Relaxed structures: Ti3ReNi2

In Ti3ReNi2, every Ni atom was replaced by Co, Pd, Pt or Au. Each began in the structure of Ti3ReNi2, and the atoms and the lattice relaxed within its symmetry.

Ti3ReNi2 (P4/mmm), relaxed in LDA (VASP):
{"group": "P4/mmm", "cell": {"a": 3.049, "c": 8.615}, "sites": [["Ni", "2h", 0.5, 0.5, 0.1566], ["Re", "1d", 0.5, 0.5, 0.5], ["Ti", "1a", 0, 0, 0], ["Ti", "2g", 0, 0, 0.33]]}

Ti3ReNi2 (P4/mmm), relaxed in OFR2 (VASP):
{"group": "P4/mmm", "cell": {"a": 3.075, "c": 8.75}, "sites": [["Ni", "2h", 0.5, 0.5, 0.1575], ["Re", "1d", 0.5, 0.5, 0.5], ["Ti", "1a", 0, 0, 0], ["Ti", "2g", 0, 0, 0.331]]}

Ti3ReNi2 (P4/mmm), relaxed in HISS (our DFT code):
{"group": "P4/mmm", "cell": {"a": 3.086, "c": 8.69}, "sites": [["Ni", "2h", 0.5, 0.5, 0.1568], ["Re", "1d", 0.5, 0.5, 0.5], ["Ti", "1a", 0, 0, 0], ["Ti", "2g", 0, 0, 0.3307]]}

Ti3ReCo2 (P4/mmm), relaxed in PBEsol (our DFT code):
{"group": "P4/mmm", "cell": {"a": 3.023, "c": 8.794}, "sites": [["Co", "2h", 0.5, 0.5, 0.1572], ["Re", "1d", 0.5, 0.5, 0.5], ["Ti", "1a", 0, 0, 0], ["Ti", "2g", 0, 0, 0.3278]]}

Ti3ReCo2 (P4/mmm), relaxed in LDA (VASP):
{"group": "P4/mmm", "cell": {"a": 3.0, "c": 8.705}, "sites": [["Co", "2h", 0.5, 0.5, 0.1568], ["Re", "1d", 0.5, 0.5, 0.5], ["Ti", "1a", 0, 0, 0], ["Ti", "2g", 0, 0, 0.3268]]}

Ti3ReCo2 (P4/mmm), relaxed in OFR2 (VASP):
{"group": "P4/mmm", "cell": {"a": 3.029, "c": 8.81}, "sites": [["Co", "2h", 0.5, 0.5, 0.157], ["Re", "1d", 0.5, 0.5, 0.5], ["Ti", "1a", 0, 0, 0], ["Ti", "2g", 0, 0, 0.328]]}

Ti3ReCo2 (P4/mmm), relaxed in r2SCAN+rVV10 (our DFT code):
{"group": "P4/mmm", "cell": {"a": 3.035, "c": 8.83}, "sites": [["Co", "2h", 0.5, 0.5, 0.157], ["Re", "1d", 0.5, 0.5, 0.5], ["Ti", "1a", 0, 0, 0], ["Ti", "2g", 0, 0, 0.3282]]}

Ti3ReCo2 (P4/mmm), relaxed in HISS (our DFT code):
{"group": "P4/mmm", "cell": {"a": 3.026, "c": 8.844}, "sites": [["Co", "2h", 0.5, 0.5, 0.1564], ["Re", "1d", 0.5, 0.5, 0.5], ["Ti", "1a", 0, 0, 0], ["Ti", "2g", 0, 0, 0.3296]]}

Ti3ReCo2 (P4/mmm), relaxed in HSE06 (our DFT code):
{"group": "P4/mmm", "cell": {"a": 3.037, "c": 8.837}, "sites": [["Co", "2h", 0.5, 0.5, 0.1561], ["Re", "1d", 0.5, 0.5, 0.5], ["Ti", "1a", 0, 0, 0], ["Ti", "2g", 0, 0, 0.3296]]}

Ti3RePd2 (P4/mmm), relaxed in PBEsol (our DFT code):
{"group": "P4/mmm", "cell": {"a": 3.079, "c": 9.58}, "sites": [["Pd", "2h", 0.5, 0.5, 0.1739], ["Re", "1d", 0.5, 0.5, 0.5], ["Ti", "1a", 0, 0, 0], ["Ti", "2g", 0, 0, 0.3455]]}

Ti3RePd2 (P4/mmm), relaxed in LDA (VASP):
{"group": "P4/mmm", "cell": {"a": 3.096, "c": 9.234}, "sites": [["Pd", "2h", 0.5, 0.5, 0.168], ["Re", "1d", 0.5, 0.5, 0.5], ["Ti", "1a", 0, 0, 0], ["Ti", "2g", 0, 0, 0.3431]]}

Ti3RePd2 (P4/mmm), relaxed in OFR2 (VASP):
{"group": "P4/mmm", "cell": {"a": 3.133, "c": 9.293}, "sites": [["Pd", "2h", 0.5, 0.5, 0.1664], ["Re", "1d", 0.5, 0.5, 0.5], ["Ti", "1a", 0, 0, 0], ["Ti", "2g", 0, 0, 0.3432]]}

Ti3RePd2 (P4/mmm), relaxed in r2SCAN+rVV10 (our DFT code):
{"group": "P4/mmm", "cell": {"a": 3.139, "c": 9.304}, "sites": [["Pd", "2h", 0.5, 0.5, 0.1664], ["Re", "1d", 0.5, 0.5, 0.5], ["Ti", "1a", 0, 0, 0], ["Ti", "2g", 0, 0, 0.3432]]}

Ti3RePd2 (P4/mmm), relaxed in HISS (our DFT code):
{"group": "P4/mmm", "cell": {"a": 3.065, "c": 9.869}, "sites": [["Pd", "2h", 0.5, 0.5, 0.1817], ["Re", "1d", 0.5, 0.5, 0.5], ["Ti", "1a", 0, 0, 0], ["Ti", "2g", 0, 0, 0.3476]]}

Ti3RePd2 (P4/mmm), relaxed in HSE06 (our DFT code):
{"group": "P4/mmm", "cell": {"a": 3.061, "c": 9.921}, "sites": [["Pd", "2h", 0.5, 0.5, 0.1815], ["Re", "1d", 0.5, 0.5, 0.5], ["Ti", "1a", 0, 0, 0], ["Ti", "2g", 0, 0, 0.3476]]}

Ti3RePt2 (P4/mmm), unstable to distortion according to a learned potential, relaxed in PBEsol (our DFT code):
{"group": "P4/mmm", "cell": {"a": 3.2, "c": 8.853}, "sites": [["Pt", "2h", 0.5, 0.5, 0.162], ["Re", "1d", 0.5, 0.5, 0.5], ["Ti", "1a", 0, 0, 0], ["Ti", "2g", 0, 0, 0.339]]}

Ti3RePt2 (P4/mmm), unstable to distortion according to a learned potential, relaxed in LDA (VASP):
{"group": "P4/mmm", "cell": {"a": 3.18, "c": 8.793}, "sites": [["Pt", "2h", 0.5, 0.5, 0.1621], ["Re", "1d", 0.5, 0.5, 0.5], ["Ti", "1a", 0, 0, 0], ["Ti", "2g", 0, 0, 0.339]]}

Ti3RePt2 (P4/mmm), unstable to distortion according to a learned potential, relaxed in OFR2 (VASP):
{"group": "P4/mmm", "cell": {"a": 3.208, "c": 8.87}, "sites": [["Pt", "2h", 0.5, 0.5, 0.1617], ["Re", "1d", 0.5, 0.5, 0.5], ["Ti", "1a", 0, 0, 0], ["Ti", "2g", 0, 0, 0.3389]]}

Ti3RePt2 (P4/mmm), unstable to distortion according to a learned potential, relaxed in r2SCAN+rVV10 (our DFT code):
{"group": "P4/mmm", "cell": {"a": 3.21, "c": 8.894}, "sites": [["Pt", "2h", 0.5, 0.5, 0.1617], ["Re", "1d", 0.5, 0.5, 0.5], ["Ti", "1a", 0, 0, 0], ["Ti", "2g", 0, 0, 0.3389]]}

Ti3RePt2 (P4/mmm), unstable to distortion according to a learned potential, relaxed in HISS (our DFT code):
{"group": "P4/mmm", "cell": {"a": 3.204, "c": 8.892}, "sites": [["Pt", "2h", 0.5, 0.5, 0.1606], ["Re", "1d", 0.5, 0.5, 0.5], ["Ti", "1a", 0, 0, 0], ["Ti", "2g", 0, 0, 0.3389]]}

Ti3RePt2 (P4/mmm), unstable to distortion according to a learned potential, relaxed in HSE06 (our DFT code):
{"group": "P4/mmm", "cell": {"a": 3.213, "c": 8.9}, "sites": [["Pt", "2h", 0.5, 0.5, 0.1607], ["Re", "1d", 0.5, 0.5, 0.5], ["Ti", "1a", 0, 0, 0], ["Ti", "2g", 0, 0, 0.3392]]}

Ti3ReAu2 (P4/mmm), spin-polarized, relaxed in PBEsol (our DFT code):
{"group": "P4/mmm", "cell": {"a": 3.094, "c": 10.035}, "sites": [["Au", "2h", 0.5, 0.5, 0.1812], ["Re", "1d", 0.5, 0.5, 0.5], ["Ti", "1a", 0, 0, 0], ["Ti", "2g", 0, 0, 0.3531]]}

Ti3ReAu2 (P4/mmm), spin-polarized, relaxed in LDA (VASP) (doubtful):
{"group": "P4/mmm", "cell": {"a": 3.068, "c": 9.97}, "sites": [["Au", "2h", 0.5, 0.5, 0.1808], ["Re", "1d", 0.5, 0.5, 0.5], ["Ti", "1a", 0, 0, 0], ["Ti", "2g", 0, 0, 0.3528]]}

Ti3ReAu2 (P4/mmm), spin-polarized, relaxed in OFR2 (VASP):
{"group": "P4/mmm", "cell": {"a": 3.103, "c": 10.054}, "sites": [["Au", "2h", 0.5, 0.5, 0.1825], ["Re", "1d", 0.5, 0.5, 0.5], ["Ti", "1a", 0, 0, 0], ["Ti", "2g", 0, 0, 0.3528]]}

Ti3ReAu2 (P4/mmm), spin-polarized, relaxed in r2SCAN+rVV10 (our DFT code):
{"group": "P4/mmm", "cell": {"a": 3.109, "c": 10.074}, "sites": [["Au", "2h", 0.5, 0.5, 0.1834], ["Re", "1d", 0.5, 0.5, 0.5], ["Ti", "1a", 0, 0, 0], ["Ti", "2g", 0, 0, 0.3528]]}

Ti3ReAu2 (P4/mmm), spin-polarized, relaxed in HISS (our DFT code):
{"group": "P4/mmm", "cell": {"a": 3.128, "c": 10.08}, "sites": [["Au", "2h", 0.5, 0.5, 0.1908], ["Re", "1d", 0.5, 0.5, 0.5], ["Ti", "1a", 0, 0, 0], ["Ti", "2g", 0, 0, 0.3527]]}

Ti3ReAu2 (P4/mmm), spin-polarized, relaxed in HSE06 (our DFT code):
{"group": "P4/mmm", "cell": {"a": 3.123, "c": 10.077}, "sites": [["Au", "2h", 0.5, 0.5, 0.1864], ["Re", "1d", 0.5, 0.5, 0.5], ["Ti", "1a", 0, 0, 0], ["Ti", "2g", 0, 0, 0.3529]]}

Ti3RePd2 (P4/mmm), held on the lattice of Ti3ReNi2, relaxed in r2SCAN (our DFT code):
{"group": "P4/mmm", "cell": {"a": 3.091, "c": 8.771}, "sites": [["Pd", "2h", 0.5, 0.5, 0.1631], ["Re", "1d", 0.5, 0.5, 0.5], ["Ti", "1a", 0, 0, 0], ["Ti", "2g", 0, 0, 0.3396]]}

Ti3RePd2 (P4/mmm), held on the lattice of Ti3ReNi2, relaxed in PBEsol (our DFT code):
{"group": "P4/mmm", "cell": {"a": 3.068, "c": 8.736}, "sites": [["Pd", "2h", 0.5, 0.5, 0.164], ["Re", "1d", 0.5, 0.5, 0.5], ["Ti", "1a", 0, 0, 0], ["Ti", "2g", 0, 0, 0.3395]]}

Ti3RePd2 (P4/mmm), held on the lattice of Ti3ReNi2, relaxed in LDA (VASP):
{"group": "P4/mmm", "cell": {"a": 3.049, "c": 8.616}, "sites": [["Pd", "2h", 0.5, 0.5, 0.1634], ["Re", "1d", 0.5, 0.5, 0.5], ["Ti", "1a", 0, 0, 0], ["Ti", "2g", 0, 0, 0.3386]]}

Ti3RePd2 (P4/mmm), held on the lattice of Ti3ReNi2, relaxed in OFR2 (VASP):
{"group": "P4/mmm", "cell": {"a": 3.076, "c": 8.749}, "sites": [["Pd", "2h", 0.5, 0.5, 0.1632], ["Re", "1d", 0.5, 0.5, 0.5], ["Ti", "1a", 0, 0, 0], ["Ti", "2g", 0, 0, 0.3393]]}

Ti3RePd2 (P4/mmm), held on the lattice of Ti3ReNi2, relaxed in r2SCAN+rVV10 (our DFT code):
{"group": "P4/mmm", "cell": {"a": 3.085, "c": 8.731}, "sites": [["Pd", "2h", 0.5, 0.5, 0.163], ["Re", "1d", 0.5, 0.5, 0.5], ["Ti", "1a", 0, 0, 0], ["Ti", "2g", 0, 0, 0.3392]]}

Ti3RePd2 (P4/mmm), held on the lattice of Ti3ReNi2, relaxed in HISS (our DFT code):
{"group": "P4/mmm", "cell": {"a": 3.087, "c": 8.689}, "sites": [["Pd", "2h", 0.5, 0.5, 0.1617], ["Re", "1d", 0.5, 0.5, 0.5], ["Ti", "1a", 0, 0, 0], ["Ti", "2g", 0, 0, 0.3391]]}

Ti3RePd2 (P4/mmm), held on the lattice of Ti3ReNi2, relaxed in HSE06 (our DFT code):
{"group": "P4/mmm", "cell": {"a": 3.096, "c": 8.702}, "sites": [["Pd", "2h", 0.5, 0.5, 0.1618], ["Re", "1d", 0.5, 0.5, 0.5], ["Ti", "1a", 0, 0, 0], ["Ti", "2g", 0, 0, 0.3392]]}
